Crystal record: InAl2P2Sb (P3m1)

This crystal was derived from InAl2P2As (P3m1; itself made from AlP by substitution) by replacing As by Sb.

Method
We optimised the atoms and lattice with plane-wave PBEsol in VASP, keeping the symmetry. We then ran G0W0@PBE (VASP) on the result. For comparison we relaxed it with the machine-learned potential PET-MAD-S 1.6.

Computing times, on virtual CPUs of a shared Intel Xeon (Granite Rapids) server
Method | k-points | One run
PBEsol (VASP) | 7×7×3 | not given
r2SCAN+D3(BJ)-ATM (our DFT code) | 7×7×3 | 28 s on 1 CPU
HSE06 (our DFT code) | 4×4×2 | 1.8 min on 1 CPU
G0W0@PBE (VASP) | 3×3×1 | not given
PET-MAD-S 1.6 | n/a | 1.3 s on 1 CPU
One run is the wall time to compute the 6-atom cell from scratch, at fixed geometry with those k-points, plus any analysis of its bands, orbitals and charges, which differs between methods.

The G0W0@PBE gap is rough, as its k-mesh is coarse. The formation energy's elemental references include orthorhombic P.

Properties
Property | Method and value
Band gap (eV) | PBEsol gives 0.48, G0W0@PBE gives 1.25
Formation energy (eV/atom) | PBEsol gives −0.269, PET-MAD-S 1.6 gives −0.424
Volume per atom (Å³) | PBEsol gives 24.81, PET-MAD-S 1.6 gives 25.01
Bulk modulus (GPa) | PBEsol gives 66, PET-MAD-S 1.6 gives 64

In PBEsol the gap is direct; the valence edge is mainly Sb p; the conduction edge is mainly P s, In s and Al s.

Stability
At 0 K, PBEsol finds no imaginary vibration at the zone centre.

Structure
{"space_group": "P3m1 (No. 156)", "abc_angstrom": [4.127, 4.127, 10.089], "angles": [90, 90, 120], "sites": [["Al", "1a", 0, 0, 0.0266], ["Al", "1c", 0.6667, 0.3333, 0.3278], ["P", "1a", 0, 0, 0.2615], ["P", "1c", 0.6667, 0.3333, 0.5614], ["Sb", "1b", 0.3333, 0.6667, 0.9249], ["In", "1b", 0.3333, 0.6667, 0.6478]]}